Computed properties of RuPt4Pd3 (I4/mmm)

The starting structure is a calculated one from the Alexandria database (agm006076122).

We optimised the atoms and lattice with plane-wave r2SCAN in our DFT code, keeping the symmetry. We then ran the hybrid HSE06 (our DFT code) on the result. For comparison we relaxed it with PBEsol (our DFT code) and the machine-learned potential MACE-MPA-0.

Computing times, on virtual CPUs of a shared AMD EPYC server
Method | k-points | One run
r2SCAN (our DFT code) | 9×9×9 | 76 s on 1 CPU
r2SCAN (VASP) | 9×9×9 | not given
PBEsol (our DFT code) | 9×9×9 | 51 s on 1 CPU
mBEEF (VASP) | 9×9×9 | not given
r2SCAN+SOC (our DFT code) | 9×9×9 | 75 s on 2 CPUs
HSE06 (our DFT code) | 9×9×9 | 53 s on 16 CPUs
MACE-MPA-0 | n/a | under 1 s on 1 CPU
One run is the wall time to compute the 8-atom cell from scratch, at fixed geometry with those k-points, plus any analysis of its bands, orbitals and charges, which differs between methods.

HSE06 tends to make a metal's bands too wide and its moments too large, so a GGA is often nearer to measurement. The density of states is a broadened average over interpolated bands, and can be 20% or more from the value at the Fermi level itself.

data_RuPt4Pd3
_symmetry_space_group_name_H-M 'I4/mmm'
_symmetry_Int_Tables_number 139
_cell_length_a 3.885
_cell_length_b 3.885
_cell_length_c 15.774
_cell_angle_alpha 90
_cell_angle_beta 90
_cell_angle_gamma 90
loop_
_atom_site_label
_atom_site_fract_x
_atom_site_fract_y
_atom_site_fract_z
Ru1 0 0 0
Pd1 0 0 0.5
Pd2 0 0 0.2494
Pt1 0 0.5 0.1219

Formation energy (eV/atom): r2SCAN gives 0.005, PBEsol gives 0.003, MACE-MPA-0 gives −0.004
Volume per atom (Å³): r2SCAN gives 14.88, PBEsol gives 14.60, MACE-MPA-0 gives 15.23
Bulk modulus (GPa): PBEsol gives 262, MACE-MPA-0 gives 221
Density of states at E_F (states/eV per atom): r2SCAN gives 1.48, HSE06 gives 1.05, PBEsol gives 1.53
Shear modulus (GPa): PBEsol gives 94, MACE-MPA-0 gives 77
Debye temperature from elasticity (K): PBEsol gives 321, MACE-MPA-0 gives 293
Highest phonon at Γ (cm⁻¹): PBEsol gives 219, MACE-MPA-0 gives 192

It has no band gap in r2SCAN, and the states at the Fermi level are mainly Pt d and Pd d. It has none in HSE06 either.

At 0 K, PBEsol finds no imaginary vibration at the zone centre.